Relaxed structures: CuIn

The crystal structure of CuIn was changed from P4/mmm to Cmmm, CsCl type or CuPt type. The composition was held, and the atoms and the lattice relaxed within each structure's symmetry.

CuIn (Pm-3m), unstable to distortion according to a learned potential, relaxed in PBE:
{"group": "Pm-3m", "cell": {"a": 3.295}, "sites": [["Cu", "1b", 0.5, 0.5, 0.5], ["In", "1a", 0, 0, 0]]}

CuIn (R-3m), unstable to distortion according to a learned potential, relaxed in PBE:
{"group": "R-3m", "cell": {"a": 3.202, "c": 12.584}, "sites": [["Cu", "3b", 0, 0, 0.5], ["In", "3a", 0, 0, 0]]}
